Relaxed structures: V3GaO8

A uniaxial stress strained V3GaO8 along [010]. Positive strain is tensile. Indices refer to the conventional cell of the ordered crystal (Cm). The atoms and the rest of the lattice relaxed, so that the only stress is the imposed one.

V3GaO8 (Cm), spin-polarized, relaxed in r2SCAN+D3(BJ):
{"group": "Cm", "cell": {"a": 11.91, "b": 3.662, "c": 6.403, "beta": 106.92}, "sites": [["Ga", "2a", 0.4975, 0.5, 0.9999], ["O", "2a", 0.0652, 0.5, 0.6074], ["O", "2a", 0.0661, 0, 0.3072], ["O", "2a", 0.144, 0, 0.9385], ["O", "2a", 0.2543, 0, 0.6625], ["O", "2a", 0.3292, 0.5, 0.0077], ["O", "2a", 0.3371, 0, 0.3097], ["O", "2a", 0.4382, 0.5, 0.641], ["O", "2a", 0.4567, 0, 0.9441], ["V", "2a", 0.0978, 0, 0.5754], ["V", "2a", 0.2947, 0, 0.0058], ["V", "2a", 0.3962, 0, 0.5836]]}

V3GaO8 (Cm), spin-polarized, relaxed in r2SCANh:
{"group": "Cm", "cell": {"a": 11.862, "b": 3.708, "c": 6.419, "beta": 106.73}, "sites": [["Ga", "2a", 0.491, 0.5, 0.9914], ["O", "2a", 0.0663, 0.5, 0.6017], ["O", "2a", 0.0675, 0, 0.3072], ["O", "2a", 0.1442, 0, 0.9473], ["O", "2a", 0.2499, 0, 0.6639], ["O", "2a", 0.3339, 0.5, 0.0139], ["O", "2a", 0.3365, 0, 0.3181], ["O", "2a", 0.443, 0.5, 0.6422], ["O", "2a", 0.455, 0, 0.938], ["V", "2a", 0.0978, 0, 0.5696], ["V", "2a", 0.2917, 0, 0.0059], ["V", "2a", 0.4002, 0, 0.5835]]}

V3GaO8 (Cm), spin-polarized, relaxed in HSE06:
{"group": "Cm", "cell": {"a": 11.895, "b": 3.709, "c": 6.457, "beta": 106.78}, "sites": [["Ga", "2a", 0.4901, 0.5, 0.9891], ["O", "2a", 0.0664, 0.5, 0.5995], ["O", "2a", 0.0681, 0, 0.309], ["O", "2a", 0.1451, 0, 0.9526], ["O", "2a", 0.2477, 0, 0.6626], ["O", "2a", 0.3341, 0.5, 0.0155], ["O", "2a", 0.3374, 0, 0.3203], ["O", "2a", 0.4444, 0.5, 0.6422], ["O", "2a", 0.4536, 0, 0.9353], ["V", "2a", 0.0978, 0, 0.5677], ["V", "2a", 0.2912, 0, 0.0066], ["V", "2a", 0.4012, 0, 0.5822]]}

V3GaO8 (Cm), -1.2% uniaxial strain along [010], spin-polarized, relaxed in r2SCAN:
{"group": "Cm", "cell": {"a": 12.002, "b": 3.625, "c": 6.444, "beta": 107.09}, "sites": [["Ga", "2a", 0.4998, 0.5, 0.0014], ["O", "2a", 0.064, 0.5, 0.6069], ["O", "2a", 0.0668, 0, 0.308], ["O", "2a", 0.1444, 0, 0.9381], ["O", "2a", 0.2539, 0, 0.662], ["O", "2a", 0.3299, 0.5, 0.0083], ["O", "2a", 0.3362, 0, 0.3097], ["O", "2a", 0.4382, 0.5, 0.6413], ["O", "2a", 0.4567, 0, 0.9442], ["V", "2a", 0.0982, 0, 0.5751], ["V", "2a", 0.2946, 0, 0.0055], ["V", "2a", 0.3945, 0, 0.582]]}

V3GaO8 (Cm), -1.2% uniaxial strain along [010], spin-polarized, relaxed in PBEsol:
{"group": "Cm", "cell": {"a": 11.991, "b": 3.617, "c": 6.423, "beta": 107.08}, "sites": [["Ga", "2a", 0.0004, 0, 0.0034], ["O", "2a", 0.0641, 0.5, 0.6101], ["O", "2a", 0.0666, 0, 0.3085], ["O", "2a", 0.1446, 0, 0.9366], ["O", "2a", 0.2549, 0, 0.6605], ["O", "2a", 0.3291, 0.5, 0.0071], ["O", "2a", 0.3371, 0, 0.3068], ["O", "2a", 0.4367, 0.5, 0.6379], ["O", "2a", 0.4556, 0, 0.9418], ["V", "2a", 0.0983, 0, 0.5776], ["V", "2a", 0.2952, 0, 0.0082], ["V", "2a", 0.3944, 0, 0.5841]]}

V3GaO8 (Cm), -1.2% uniaxial strain along [010], spin-polarized, relaxed in r2SCAN+D3(BJ):
{"group": "Cm", "cell": {"a": 11.974, "b": 3.618, "c": 6.427, "beta": 107.07}, "sites": [["Ga", "2a", 0.4998, 0.5, 0.0017], ["O", "2a", 0.0642, 0.5, 0.6072], ["O", "2a", 0.0671, 0, 0.3076], ["O", "2a", 0.1442, 0, 0.9375], ["O", "2a", 0.2541, 0, 0.6622], ["O", "2a", 0.3298, 0.5, 0.0084], ["O", "2a", 0.3359, 0, 0.3094], ["O", "2a", 0.4379, 0.5, 0.6411], ["O", "2a", 0.4567, 0, 0.9441], ["V", "2a", 0.0982, 0, 0.5754], ["V", "2a", 0.2945, 0, 0.0057], ["V", "2a", 0.3945, 0, 0.5824]]}

V3GaO8 (Cm), -1.2% uniaxial strain along [010], spin-polarized, relaxed in r2SCANh:
{"group": "Cm", "cell": {"a": 11.914, "b": 3.663, "c": 6.435, "beta": 106.87}, "sites": [["Ga", "2a", 0.4933, 0.5, 0.9939], ["O", "2a", 0.0655, 0.5, 0.6022], ["O", "2a", 0.0679, 0, 0.3077], ["O", "2a", 0.1443, 0, 0.9452], ["O", "2a", 0.2501, 0, 0.6637], ["O", "2a", 0.334, 0.5, 0.0143], ["O", "2a", 0.3357, 0, 0.3169], ["O", "2a", 0.4425, 0.5, 0.6425], ["O", "2a", 0.4553, 0, 0.9388], ["V", "2a", 0.0981, 0, 0.5703], ["V", "2a", 0.2918, 0, 0.0051], ["V", "2a", 0.3985, 0, 0.5821]]}

V3GaO8 (Cm), -1.2% uniaxial strain along [010], spin-polarized, relaxed in HSE06:
{"group": "Cm", "cell": {"a": 11.945, "b": 3.664, "c": 6.484, "beta": 106.9}, "sites": [["Ga", "2a", 0.4914, 0.5, 0.9908], ["O", "2a", 0.0655, 0.5, 0.5991], ["O", "2a", 0.0691, 0, 0.309], ["O", "2a", 0.1453, 0, 0.9524], ["O", "2a", 0.2475, 0, 0.6629], ["O", "2a", 0.3356, 0, 0.32], ["O", "2a", 0.3357, 0.5, 0.018], ["O", "2a", 0.4445, 0.5, 0.6418], ["O", "2a", 0.4537, 0, 0.9345], ["V", "2a", 0.0981, 0, 0.5668], ["V", "2a", 0.2906, 0, 0.0065], ["V", "2a", 0.3998, 0, 0.5809]]}

V3GaO8 (Cm), -2.4% uniaxial strain along [010], spin-polarized, relaxed in r2SCAN:
{"group": "Cm", "cell": {"a": 12.071, "b": 3.581, "c": 6.469, "beta": 107.23}, "sites": [["Ga", "2a", 0.0021, 0, 0.0031], ["O", "2a", 0.0628, 0.5, 0.6064], ["O", "2a", 0.0679, 0, 0.3084], ["O", "2a", 0.1447, 0, 0.9371], ["O", "2a", 0.2536, 0, 0.6617], ["O", "2a", 0.3306, 0.5, 0.0091], ["O", "2a", 0.3349, 0, 0.3095], ["O", "2a", 0.438, 0.5, 0.6415], ["O", "2a", 0.4566, 0, 0.9444], ["V", "2a", 0.0987, 0, 0.5749], ["V", "2a", 0.2943, 0, 0.0057], ["V", "2a", 0.3928, 0, 0.5809]]}

V3GaO8 (Cm), -2.4% uniaxial strain along [010], spin-polarized, relaxed in PBEsol:
{"group": "Cm", "cell": {"a": 12.068, "b": 3.573, "c": 6.446, "beta": 107.28}, "sites": [["Ga", "2a", 0.003, 0, 0.0048], ["O", "2a", 0.0627, 0.5, 0.6091], ["O", "2a", 0.0677, 0, 0.3086], ["O", "2a", 0.1451, 0, 0.936], ["O", "2a", 0.2544, 0, 0.6603], ["O", "2a", 0.33, 0.5, 0.0079], ["O", "2a", 0.3356, 0, 0.3067], ["O", "2a", 0.4368, 0.5, 0.6381], ["O", "2a", 0.4554, 0, 0.9414], ["V", "2a", 0.0987, 0, 0.5772], ["V", "2a", 0.2951, 0, 0.0091], ["V", "2a", 0.3925, 0, 0.5835]]}

V3GaO8 (Cm), -2.4% uniaxial strain along [010], spin-polarized, relaxed in r2SCAN+D3(BJ):
{"group": "Cm", "cell": {"a": 12.043, "b": 3.574, "c": 6.451, "beta": 107.22}, "sites": [["Ga", "2a", 0.0022, 0, 0.0034], ["O", "2a", 0.063, 0.5, 0.6068], ["O", "2a", 0.0683, 0, 0.308], ["O", "2a", 0.1445, 0, 0.9365], ["O", "2a", 0.2538, 0, 0.6619], ["O", "2a", 0.3306, 0.5, 0.0094], ["O", "2a", 0.3345, 0, 0.3091], ["O", "2a", 0.4378, 0.5, 0.6412], ["O", "2a", 0.4566, 0, 0.9441], ["V", "2a", 0.0987, 0, 0.5751], ["V", "2a", 0.2943, 0, 0.006], ["V", "2a", 0.3927, 0, 0.5813]]}

V3GaO8 (Cm), -2.4% uniaxial strain along [010], spin-polarized, relaxed in HSE06:
{"group": "Cm", "cell": {"a": 11.996, "b": 3.619, "c": 6.503, "beta": 107.04}, "sites": [["Ga", "2a", 0.4937, 0.5, 0.9933], ["O", "2a", 0.0647, 0.5, 0.5993], ["O", "2a", 0.0696, 0, 0.3095], ["O", "2a", 0.1453, 0, 0.9499], ["O", "2a", 0.2476, 0, 0.6626], ["O", "2a", 0.3343, 0, 0.319], ["O", "2a", 0.3364, 0.5, 0.0192], ["O", "2a", 0.4442, 0.5, 0.6419], ["O", "2a", 0.454, 0, 0.9351], ["V", "2a", 0.0985, 0, 0.5674], ["V", "2a", 0.2907, 0, 0.0061], ["V", "2a", 0.3981, 0, 0.5794]]}

V3GaO8 (Cm), -3.6% uniaxial strain along [010], spin-polarized, relaxed in r2SCAN:
{"group": "Cm", "cell": {"a": 12.233, "b": 3.537, "c": 6.531, "beta": 107.88}, "sites": [["Ga", "2a", 0.0051, 0, 0.0018], ["O", "2a", 0.064, 0.5, 0.6044], ["O", "2a", 0.0642, 0, 0.3037], ["O", "2a", 0.1476, 0, 0.9432], ["O", "2a", 0.2498, 0, 0.6506], ["O", "2a", 0.3275, 0.5, 0.9986], ["O", "2a", 0.3357, 0, 0.3007], ["O", "2a", 0.4406, 0.5, 0.6447], ["O", "2a", 0.4541, 0, 0.9435], ["V", "2a", 0.1005, 0, 0.57], ["V", "2a", 0.2958, 0, 0.0262], ["V", "2a", 0.3921, 0, 0.5952]]}

V3GaO8 (Cm), -3.6% uniaxial strain along [010], spin-polarized, relaxed in PBEsol:
{"group": "Cm", "cell": {"a": 12.225, "b": 3.529, "c": 6.472, "beta": 107.75}, "sites": [["Ga", "2a", 0.0067, 0, 0.0054], ["O", "2a", 0.0611, 0.5, 0.6057], ["O", "2a", 0.0669, 0, 0.3085], ["O", "2a", 0.1461, 0, 0.9358], ["O", "2a", 0.2524, 0, 0.6553], ["O", "2a", 0.3298, 0.5, 0.0036], ["O", "2a", 0.3347, 0, 0.304], ["O", "2a", 0.438, 0.5, 0.6377], ["O", "2a", 0.4547, 0, 0.9416], ["V", "2a", 0.1004, 0, 0.5775], ["V", "2a", 0.296, 0, 0.0183], ["V", "2a", 0.3902, 0, 0.5891]]}

V3GaO8 (Cm), -3.6% uniaxial strain along [010], spin-polarized, relaxed in r2SCAN+D3(BJ):
{"group": "Cm", "cell": {"a": 12.211, "b": 3.53, "c": 6.501, "beta": 107.86}, "sites": [["Ga", "2a", 0.0053, 0, 0.0023], ["O", "2a", 0.0637, 0.5, 0.6046], ["O", "2a", 0.0651, 0, 0.3044], ["O", "2a", 0.147, 0, 0.9413], ["O", "2a", 0.2504, 0, 0.6525], ["O", "2a", 0.3277, 0.5, 0.9988], ["O", "2a", 0.3351, 0, 0.3009], ["O", "2a", 0.4402, 0.5, 0.6439], ["O", "2a", 0.4545, 0, 0.944], ["V", "2a", 0.1006, 0, 0.5717], ["V", "2a", 0.2957, 0, 0.0242], ["V", "2a", 0.3918, 0, 0.5942]]}

V3GaO8 (Cm), -3.6% uniaxial strain along [010], spin-polarized, relaxed in r2SCANh:
{"group": "Cm", "cell": {"a": 12.096, "b": 3.574, "c": 6.576, "beta": 107.68}, "sites": [["Ga", "2a", 0.0006, 0, 0.9954], ["O", "2a", 0.0602, 0, 0.2995], ["O", "2a", 0.0673, 0.5, 0.6007], ["O", "2a", 0.1502, 0, 0.9549], ["O", "2a", 0.2446, 0, 0.6438], ["O", "2a", 0.3262, 0.5, 0.9944], ["O", "2a", 0.338, 0, 0.2966], ["O", "2a", 0.4471, 0.5, 0.6554], ["O", "2a", 0.4522, 0, 0.9448], ["V", "2a", 0.0978, 0, 0.561], ["V", "2a", 0.2969, 0, 0.0331], ["V", "2a", 0.396, 0, 0.6032]]}

V3GaO8 (Cm), -3.6% uniaxial strain along [010], spin-polarized, relaxed in HSE06:
{"group": "Cm", "cell": {"a": 12.035, "b": 3.575, "c": 6.727, "beta": 107.16}, "sites": [["Ga", "2a", 0.4997, 0.5, 0.9911], ["O", "2a", 0.0569, 0, 0.2937], ["O", "2a", 0.0664, 0.5, 0.5912], ["O", "2a", 0.1548, 0, 0.9713], ["O", "2a", 0.2395, 0, 0.6297], ["O", "2a", 0.3275, 0.5, 0.0018], ["O", "2a", 0.3402, 0, 0.301], ["O", "2a", 0.4497, 0, 0.9413], ["O", "2a", 0.4515, 0.5, 0.6606], ["V", "2a", 0.0945, 0, 0.5467], ["V", "2a", 0.2997, 0, 0.0474], ["V", "2a", 0.3967, 0, 0.6069]]}

V3GaO8 (Cm), -3.6% uniaxial strain along [010], other dimensions held, spin-polarized, relaxed in r2SCAN:
{"group": "Cm", "cell": {"a": 11.938, "b": 3.537, "c": 6.422, "beta": 106.94}, "sites": [["Ga", "2a", 0.0028, 0, 0.0061], ["O", "2a", 0.0633, 0.5, 0.6072], ["O", "2a", 0.0702, 0, 0.3078], ["O", "2a", 0.1435, 0, 0.934], ["O", "2a", 0.2547, 0, 0.6635], ["O", "2a", 0.3309, 0.5, 0.0107], ["O", "2a", 0.3329, 0, 0.3081], ["O", "2a", 0.4371, 0.5, 0.6395], ["O", "2a", 0.4569, 0, 0.9436], ["V", "2a", 0.0988, 0, 0.5753], ["V", "2a", 0.294, 0, 0.0064], ["V", "2a", 0.3919, 0, 0.5807]]}

V3GaO8 (Cm), -3.6% uniaxial strain along [010], other dimensions held, spin-polarized, relaxed in PBEsol:
{"group": "Cm", "cell": {"a": 11.927, "b": 3.529, "c": 6.399, "beta": 106.95}, "sites": [["Ga", "2a", 0.0034, 0, 0.0076], ["O", "2a", 0.0634, 0.5, 0.6103], ["O", "2a", 0.0701, 0, 0.3083], ["O", "2a", 0.1437, 0, 0.9331], ["O", "2a", 0.2553, 0, 0.6625], ["O", "2a", 0.3303, 0.5, 0.0086], ["O", "2a", 0.3339, 0, 0.3056], ["O", "2a", 0.4361, 0.5, 0.6364], ["O", "2a", 0.4557, 0, 0.9409], ["V", "2a", 0.0987, 0, 0.5777], ["V", "2a", 0.2946, 0, 0.0088], ["V", "2a", 0.3918, 0, 0.583]]}

V3GaO8 (Cm), -3.6% uniaxial strain along [010], other dimensions held, spin-polarized, relaxed in r2SCAN+D3(BJ):
{"group": "Cm", "cell": {"a": 11.911, "b": 3.53, "c": 6.404, "beta": 106.93}, "sites": [["Ga", "2a", 0.0028, 0, 0.0062], ["O", "2a", 0.0635, 0.5, 0.6077], ["O", "2a", 0.0706, 0, 0.3074], ["O", "2a", 0.1433, 0, 0.9335], ["O", "2a", 0.2549, 0, 0.6637], ["O", "2a", 0.3308, 0.5, 0.0106], ["O", "2a", 0.3326, 0, 0.3078], ["O", "2a", 0.4369, 0.5, 0.6393], ["O", "2a", 0.4569, 0, 0.9434], ["V", "2a", 0.0988, 0, 0.5755], ["V", "2a", 0.294, 0, 0.0066], ["V", "2a", 0.3919, 0, 0.5811]]}

V3GaO8 (Cm), -3.6% uniaxial strain along [010], other dimensions held, spin-polarized, relaxed in r2SCANh:
{"group": "Cm", "cell": {"a": 11.863, "b": 3.574, "c": 6.421, "beta": 106.76}, "sites": [["Ga", "2a", 0.4976, 0.5, 0.0003], ["O", "2a", 0.0635, 0.5, 0.6039], ["O", "2a", 0.0702, 0, 0.3065], ["O", "2a", 0.1444, 0, 0.9398], ["O", "2a", 0.2532, 0, 0.6682], ["O", "2a", 0.3322, 0, 0.3122], ["O", "2a", 0.3337, 0.5, 0.0186], ["O", "2a", 0.4405, 0.5, 0.642], ["O", "2a", 0.4562, 0, 0.9419], ["V", "2a", 0.0985, 0, 0.5705], ["V", "2a", 0.2922, 0, 0.0011], ["V", "2a", 0.3948, 0, 0.5776]]}

V3GaO8 (Cm), -3.6% uniaxial strain along [010], other dimensions held, spin-polarized, relaxed in HSE06:
{"group": "Cm", "cell": {"a": 11.896, "b": 3.575, "c": 6.458, "beta": 106.79}, "sites": [["Ga", "2a", 0.496, 0.5, 0.9977], ["O", "2a", 0.0647, 0.5, 0.5995], ["O", "2a", 0.0716, 0, 0.3097], ["O", "2a", 0.1437, 0, 0.9414], ["O", "2a", 0.2494, 0, 0.6635], ["O", "2a", 0.3315, 0, 0.3169], ["O", "2a", 0.3364, 0.5, 0.0224], ["O", "2a", 0.4426, 0.5, 0.6406], ["O", "2a", 0.4543, 0, 0.9366], ["V", "2a", 0.0992, 0, 0.5694], ["V", "2a", 0.2912, 0, 0.0066], ["V", "2a", 0.3963, 0, 0.5783]]}
